Relaxed structures: GeSi7C7Sn

In GeSi7C7Sn, one Si atom in 21 (site 4 of 7) was replaced by Al, Ga or In. All runs used one cell of 48 atoms, in which the atoms and the lattice relaxed.

GeSi7C7Sn (P3m1), relaxed in r2SCAN:
{"group": "P3m1", "cell": {"a": 3.2, "c": 21.689}, "sites": [["C", "1a", 0, 0, 0.2493], ["C", "1a", 0, 0, 0.507], ["C", "1a", 0, 0, 0.7378], ["C", "1b", "1/3", "2/3", 0.1369], ["C", "1b", "1/3", "2/3", 0.6227], ["C", "1c", "2/3", "1/3", 0.393], ["C", "1c", "2/3", "1/3", 0.8537], ["Ge", "1a", 0, 0, 0.9903], ["Si", "1a", 0, 0, 0.1646], ["Si", "1a", 0, 0, 0.4199], ["Si", "1a", 0, 0, 0.6502], ["Si", "1a", 0, 0, 0.8802], ["Si", "1b", "1/3", "2/3", 0.05], ["Si", "1b", "1/3", "2/3", 0.5351], ["Si", "1c", "2/3", "1/3", 0.7653], ["Sn", "1c", "2/3", "1/3", 0.2917]]}

GeSi7C7Sn (P3m1), relaxed in r2SCAN+D3(BJ):
{"group": "P3m1", "cell": {"a": 3.188, "c": 21.619}, "sites": [["C", "1a", 0, 0, 0.2621], ["C", "1a", 0, 0, 0.4929], ["C", "1a", 0, 0, 0.7508], ["C", "1b", "1/3", "2/3", 0.3772], ["C", "1b", "1/3", "2/3", 0.8631], ["C", "1c", "2/3", "1/3", 0.1462], ["C", "1c", "2/3", "1/3", 0.607], ["Ge", "1a", 0, 0, 0.0099], ["Si", "1a", 0, 0, 0.1198], ["Si", "1a", 0, 0, 0.3498], ["Si", "1a", 0, 0, 0.58], ["Si", "1a", 0, 0, 0.8354], ["Si", "1b", "1/3", "2/3", 0.4648], ["Si", "1b", "1/3", "2/3", 0.95], ["Si", "1c", "2/3", "1/3", 0.2347], ["Sn", "1c", "2/3", "1/3", 0.7082]]}

GeSi7C7Sn (P3m1), relaxed in HSE06:
{"group": "P3m1", "cell": {"a": 3.192, "c": 21.657}, "sites": [["C", "1a", 0, 0, 0.2499], ["C", "1a", 0, 0, 0.507], ["C", "1a", 0, 0, 0.7375], ["C", "1b", "1/3", "2/3", 0.1375], ["C", "1b", "1/3", "2/3", 0.6225], ["C", "1c", "2/3", "1/3", 0.3929], ["C", "1c", "2/3", "1/3", 0.8533], ["Ge", "1a", 0, 0, 0.9901], ["Si", "1a", 0, 0, 0.1651], ["Si", "1a", 0, 0, 0.4199], ["Si", "1a", 0, 0, 0.6499], ["Si", "1a", 0, 0, 0.8798], ["Si", "1b", "1/3", "2/3", 0.0507], ["Si", "1b", "1/3", "2/3", 0.535], ["Si", "1c", "2/3", "1/3", 0.765], ["Sn", "1c", "2/3", "1/3", 0.2919]]}

Al substituting for Si (site 4 of 7) in GeSi7C7Sn (P3m1), 1 in 21, relaxed in r2SCAN:
{"group": "P31m", "cell": {"a": 5.564, "c": 21.669}, "sites": [["Al", "1a", 0, 0, 0.8774], ["C", "1a", 0, 0, 0.2494], ["C", "1a", 0, 0, 0.5068], ["C", "1a", 0, 0, 0.739], ["C", "2b", "1/3", "2/3", 0.2496], ["C", "2b", "1/3", "2/3", 0.507], ["C", "2b", "1/3", "2/3", 0.7372], ["C", "3c", 0, 0.3333, 0.3929], ["C", "3c", 0, 0.3514, 0.8535], ["C", "3c", 0, 0.6656, 0.1372], ["C", "3c", 0, 0.6671, 0.6227], ["Ge", "1a", 0, 0, 0.9916], ["Ge", "2b", "1/3", "2/3", 0.9907], ["Si", "1a", 0, 0, 0.1645], ["Si", "1a", 0, 0, 0.4199], ["Si", "1a", 0, 0, 0.6512], ["Si", "2b", "1/3", "2/3", 0.1648], ["Si", "2b", "1/3", "2/3", 0.42], ["Si", "2b", "1/3", "2/3", 0.6504], ["Si", "2b", "1/3", "2/3", 0.8781], ["Si", "3c", 0, 0.3373, 0.7664], ["Si", "3c", 0, 0.6671, 0.5353], ["Si", "3c", 0, 0.6671, 0.0501], ["Sn", "3c", 0, 0.3332, 0.2916]]}

Al substituting for Si (site 4 of 7) in GeSi7C7Sn (P3m1), 1 in 21, relaxed in PBEsol:
{"group": "P31m", "cell": {"a": 5.512, "c": 21.935}, "sites": [["Al", "1a", 0, 0, 0.1248], ["C", "1a", 0, 0, 0.2638], ["C", "1a", 0, 0, 0.4931], ["C", "1a", 0, 0, 0.7482], ["C", "2b", "1/3", "2/3", 0.2653], ["C", "2b", "1/3", "2/3", 0.493], ["C", "2b", "1/3", "2/3", 0.7478], ["C", "3c", 0, 0.3329, 0.3786], ["C", "3c", 0, 0.3341, 0.8592], ["C", "3c", 0, 0.6504, 0.1503], ["C", "3c", 0, 0.6667, 0.6058], ["Ge", "1a", 0, 0, 0.009], ["Ge", "2b", "1/3", "2/3", 0.0136], ["Si", "1a", 0, 0, 0.3506], ["Si", "1a", 0, 0, 0.579], ["Si", "1a", 0, 0, 0.832], ["Si", "2b", "1/3", "2/3", 0.1273], ["Si", "2b", "1/3", "2/3", 0.3513], ["Si", "2b", "1/3", "2/3", 0.579], ["Si", "2b", "1/3", "2/3", 0.8315], ["Si", "3c", 0, 0.333, 0.465], ["Si", "3c", 0, 0.3398, 0.945], ["Si", "3c", 0, 0.6641, 0.2366], ["Sn", "3c", 0, 0.667, 0.7055]]}

Al substituting for Si (site 4 of 7) in GeSi7C7Sn (P3m1), 1 in 21, relaxed in r2SCAN+D3(BJ):
{"group": "P31m", "cell": {"a": 5.544, "c": 21.599}, "sites": [["Al", "1a", 0, 0, 0.8773], ["C", "1a", 0, 0, 0.2493], ["C", "1a", 0, 0, 0.5069], ["C", "1a", 0, 0, 0.7391], ["C", "2b", "1/3", "2/3", 0.2496], ["C", "2b", "1/3", "2/3", 0.507], ["C", "2b", "1/3", "2/3", 0.7372], ["C", "3c", 0, 0.3333, 0.393], ["C", "3c", 0, 0.3513, 0.8536], ["C", "3c", 0, 0.6656, 0.1372], ["C", "3c", 0, 0.6672, 0.6228], ["Ge", "1a", 0, 0, 0.9913], ["Ge", "2b", "1/3", "2/3", 0.9905], ["Si", "1a", 0, 0, 0.1645], ["Si", "1a", 0, 0, 0.4199], ["Si", "1a", 0, 0, 0.6512], ["Si", "2b", "1/3", "2/3", 0.1648], ["Si", "2b", "1/3", "2/3", 0.42], ["Si", "2b", "1/3", "2/3", 0.6503], ["Si", "2b", "1/3", "2/3", 0.8781], ["Si", "3c", 0, 0.3372, 0.7664], ["Si", "3c", 0, 0.6671, 0.5353], ["Si", "3c", 0, 0.6671, 0.05], ["Sn", "3c", 0, 0.3332, 0.2917]]}

Al substituting for Si (site 4 of 7) in GeSi7C7Sn (P3m1), 1 in 21, relaxed in HSE06:
{"group": "P31m", "cell": {"a": 5.552, "c": 21.635}, "sites": [["Al", "1a", 0, 0, 0.1232], ["C", "1a", 0, 0, 0.2613], ["C", "1a", 0, 0, 0.4932], ["C", "1a", 0, 0, 0.7501], ["C", "2b", "1/3", "2/3", 0.2631], ["C", "2b", "1/3", "2/3", 0.4931], ["C", "2b", "1/3", "2/3", 0.7498], ["C", "3c", 0, 0.3328, 0.3775], ["C", "3c", 0, 0.3345, 0.8622], ["C", "3c", 0, 0.6484, 0.1469], ["C", "3c", 0, 0.6667, 0.6072], ["Ge", "1a", 0, 0, 0.0084], ["Ge", "2b", "1/3", "2/3", 0.0095], ["Si", "1a", 0, 0, 0.3491], ["Si", "1a", 0, 0, 0.5801], ["Si", "1a", 0, 0, 0.8351], ["Si", "2b", "1/3", "2/3", 0.1225], ["Si", "2b", "1/3", "2/3", 0.3499], ["Si", "2b", "1/3", "2/3", 0.5801], ["Si", "2b", "1/3", "2/3", 0.8347], ["Si", "3c", 0, 0.3329, 0.4649], ["Si", "3c", 0, 0.3331, 0.9493], ["Si", "3c", 0, 0.6628, 0.2341], ["Sn", "3c", 0, 0.6668, 0.7082]]}

Ga substituting for Si (site 4 of 7) in GeSi7C7Sn (P3m1), 1 in 21, relaxed in r2SCAN:
{"group": "P31m", "cell": {"a": 5.565, "c": 21.679}, "sites": [["C", "1a", 0, 0, 0.2493], ["C", "1a", 0, 0, 0.5067], ["C", "1a", 0, 0, 0.7387], ["C", "2b", "1/3", "2/3", 0.2497], ["C", "2b", "1/3", "2/3", 0.5068], ["C", "2b", "1/3", "2/3", 0.737], ["C", "3c", 0, 0.3333, 0.3928], ["C", "3c", 0, 0.3532, 0.8533], ["C", "3c", 0, 0.6653, 0.1373], ["C", "3c", 0, 0.6671, 0.6225], ["Ga", "1a", 0, 0, 0.88], ["Ge", "1a", 0, 0, 0.9927], ["Ge", "2b", "1/3", "2/3", 0.9905], ["Si", "1a", 0, 0, 0.1645], ["Si", "1a", 0, 0, 0.4199], ["Si", "1a", 0, 0, 0.6511], ["Si", "2b", "1/3", "2/3", 0.165], ["Si", "2b", "1/3", "2/3", 0.4199], ["Si", "2b", "1/3", "2/3", 0.6503], ["Si", "2b", "1/3", "2/3", 0.8779], ["Si", "3c", 0, 0.3366, 0.7661], ["Si", "3c", 0, 0.6652, 0.0502], ["Si", "3c", 0, 0.667, 0.5352], ["Sn", "3c", 0, 0.3331, 0.2916]]}

Ga substituting for Si (site 4 of 7) in GeSi7C7Sn (P3m1), 1 in 21, relaxed in r2SCAN+D3(BJ):
{"group": "P31m", "cell": {"a": 5.545, "c": 21.609}, "sites": [["C", "1a", 0, 0, 0.2493], ["C", "1a", 0, 0, 0.5068], ["C", "1a", 0, 0, 0.7388], ["C", "2b", "1/3", "2/3", 0.2496], ["C", "2b", "1/3", "2/3", 0.5069], ["C", "2b", "1/3", "2/3", 0.737], ["C", "3c", 0, 0.3333, 0.3929], ["C", "3c", 0, 0.3531, 0.8533], ["C", "3c", 0, 0.6653, 0.1373], ["C", "3c", 0, 0.6671, 0.6226], ["Ga", "1a", 0, 0, 0.8799], ["Ge", "1a", 0, 0, 0.9923], ["Ge", "2b", "1/3", "2/3", 0.9903], ["Si", "1a", 0, 0, 0.1644], ["Si", "1a", 0, 0, 0.4199], ["Si", "1a", 0, 0, 0.6511], ["Si", "2b", "1/3", "2/3", 0.1649], ["Si", "2b", "1/3", "2/3", 0.4199], ["Si", "2b", "1/3", "2/3", 0.6502], ["Si", "2b", "1/3", "2/3", 0.8779], ["Si", "3c", 0, 0.3365, 0.7661], ["Si", "3c", 0, 0.666, 0.0502], ["Si", "3c", 0, 0.667, 0.5352], ["Sn", "3c", 0, 0.3331, 0.2917]]}

Ga substituting for Si (site 4 of 7) in GeSi7C7Sn (P3m1), 1 in 21, relaxed in HSE06:
{"group": "P31m", "cell": {"a": 5.553, "c": 21.646}, "sites": [["C", "1a", 0, 0, 0.2499], ["C", "1a", 0, 0, 0.5067], ["C", "1a", 0, 0, 0.7384], ["C", "2b", "1/3", "2/3", 0.2503], ["C", "2b", "1/3", "2/3", 0.5068], ["C", "2b", "1/3", "2/3", 0.7367], ["C", "3c", 0, 0.3333, 0.3927], ["C", "3c", 0, 0.3534, 0.8529], ["C", "3c", 0, 0.6652, 0.1379], ["C", "3c", 0, 0.6671, 0.6224], ["Ga", "1a", 0, 0, 0.8794], ["Ge", "1a", 0, 0, 0.9927], ["Ge", "2b", "1/3", "2/3", 0.9903], ["Si", "1a", 0, 0, 0.1649], ["Si", "1a", 0, 0, 0.4198], ["Si", "1a", 0, 0, 0.6507], ["Si", "2b", "1/3", "2/3", 0.1655], ["Si", "2b", "1/3", "2/3", 0.4199], ["Si", "2b", "1/3", "2/3", 0.6499], ["Si", "2b", "1/3", "2/3", 0.8773], ["Si", "3c", 0, 0.3366, 0.7657], ["Si", "3c", 0, 0.665, 0.0509], ["Si", "3c", 0, 0.667, 0.535], ["Sn", "3c", 0, 0.333, 0.2918]]}

In substituting for Si (site 4 of 7) in GeSi7C7Sn (P3m1), 1 in 21, relaxed in r2SCAN:
{"group": "P31m", "cell": {"a": 5.588, "c": 21.77}, "sites": [["C", "1a", 0, 0, 0.2618], ["C", "1a", 0, 0, 0.4937], ["C", "1a", 0, 0, 0.7503], ["C", "2b", "1/3", "2/3", 0.2649], ["C", "2b", "1/3", "2/3", 0.4936], ["C", "2b", "1/3", "2/3", 0.749], ["C", "3c", 0, 0.3326, 0.3784], ["C", "3c", 0, 0.3375, 0.8611], ["C", "3c", 0, 0.6279, 0.1492], ["C", "3c", 0, 0.667, 0.607], ["Ge", "1a", 0, 0, 0.9994], ["Ge", "2b", "1/3", "2/3", 0.0101], ["In", "1a", 0, 0, 0.1159], ["Si", "1a", 0, 0, 0.3496], ["Si", "1a", 0, 0, 0.5801], ["Si", "1a", 0, 0, 0.835], ["Si", "2b", "1/3", "2/3", 0.1244], ["Si", "2b", "1/3", "2/3", 0.351], ["Si", "2b", "1/3", "2/3", 0.5802], ["Si", "2b", "1/3", "2/3", 0.8333], ["Si", "3c", 0, 0.3327, 0.4654], ["Si", "3c", 0, 0.3451, 0.948], ["Si", "3c", 0, 0.6605, 0.2355], ["Sn", "3c", 0, 0.6676, 0.7079]]}

In substituting for Si (site 4 of 7) in GeSi7C7Sn (P3m1), 1 in 21, relaxed in PBEsol:
{"group": "P31m", "cell": {"a": 5.571, "c": 21.795}, "sites": [["C", "1a", 0, 0, 0.2625], ["C", "1a", 0, 0, 0.4935], ["C", "1a", 0, 0, 0.7499], ["C", "2b", "1/3", "2/3", 0.2653], ["C", "2b", "1/3", "2/3", 0.4934], ["C", "2b", "1/3", "2/3", 0.7483], ["C", "3c", 0, 0.3326, 0.3786], ["C", "3c", 0, 0.3376, 0.8603], ["C", "3c", 0, 0.6304, 0.15], ["C", "3c", 0, 0.667, 0.6067], ["Ge", "1a", 0, 0, 0.9991], ["Ge", "2b", "1/3", "2/3", 0.0113], ["In", "1a", 0, 0, 0.1158], ["Si", "1a", 0, 0, 0.3502], ["Si", "1a", 0, 0, 0.5799], ["Si", "1a", 0, 0, 0.8346], ["Si", "2b", "1/3", "2/3", 0.1258], ["Si", "2b", "1/3", "2/3", 0.3516], ["Si", "2b", "1/3", "2/3", 0.58], ["Si", "2b", "1/3", "2/3", 0.8325], ["Si", "3c", 0, 0.3327, 0.4656], ["Si", "3c", 0, 0.3481, 0.9469], ["Si", "3c", 0, 0.6616, 0.2363], ["Sn", "3c", 0, 0.6679, 0.707]]}

In substituting for Si (site 4 of 7) in GeSi7C7Sn (P3m1), 1 in 21, relaxed in r2SCAN+D3(BJ):
{"group": "P31m", "cell": {"a": 5.568, "c": 21.701}, "sites": [["C", "1a", 0, 0, 0.2618], ["C", "1a", 0, 0, 0.4936], ["C", "1a", 0, 0, 0.7504], ["C", "2b", "1/3", "2/3", 0.2649], ["C", "2b", "1/3", "2/3", 0.4935], ["C", "2b", "1/3", "2/3", 0.749], ["C", "3c", 0, 0.3326, 0.3784], ["C", "3c", 0, 0.3375, 0.8612], ["C", "3c", 0, 0.6281, 0.1493], ["C", "3c", 0, 0.667, 0.607], ["Ge", "1a", 0, 0, 0.9994], ["Ge", "2b", "1/3", "2/3", 0.0101], ["In", "1a", 0, 0, 0.1158], ["Si", "1a", 0, 0, 0.3496], ["Si", "1a", 0, 0, 0.5801], ["Si", "1a", 0, 0, 0.8351], ["Si", "2b", "1/3", "2/3", 0.1244], ["Si", "2b", "1/3", "2/3", 0.3511], ["Si", "2b", "1/3", "2/3", 0.5801], ["Si", "2b", "1/3", "2/3", 0.8333], ["Si", "3c", 0, 0.3327, 0.4653], ["Si", "3c", 0, 0.3454, 0.948], ["Si", "3c", 0, 0.6606, 0.2355], ["Sn", "3c", 0, 0.6677, 0.7078]]}

In substituting for Si (site 4 of 7) in GeSi7C7Sn (P3m1), 1 in 21, relaxed in HSE06:
{"group": "P31m", "cell": {"a": 5.575, "c": 21.737}, "sites": [["C", "1a", 0, 0, 0.2502], ["C", "1a", 0, 0, 0.5063], ["C", "1a", 0, 0, 0.7378], ["C", "2b", "1/3", "2/3", 0.2517], ["C", "2b", "1/3", "2/3", 0.5064], ["C", "2b", "1/3", "2/3", 0.7348], ["C", "3c", 0, 0.333, 0.3929], ["C", "3c", 0, 0.3711, 0.8503], ["C", "3c", 0, 0.6625, 0.1395], ["C", "3c", 0, 0.6674, 0.6214], ["Ge", "1a", 0, 0, 0.0007], ["Ge", "2b", "1/3", "2/3", 0.9899], ["In", "1a", 0, 0, 0.8838], ["Si", "1a", 0, 0, 0.1654], ["Si", "1a", 0, 0, 0.4198], ["Si", "1a", 0, 0, 0.65], ["Si", "2b", "1/3", "2/3", 0.1672], ["Si", "2b", "1/3", "2/3", 0.4198], ["Si", "2b", "1/3", "2/3", 0.6486], ["Si", "2b", "1/3", "2/3", 0.8749], ["Si", "3c", 0, 0.3392, 0.7641], ["Si", "3c", 0, 0.6543, 0.0527], ["Si", "3c", 0, 0.6673, 0.5345], ["Sn", "3c", 0, 0.3323, 0.2924]]}
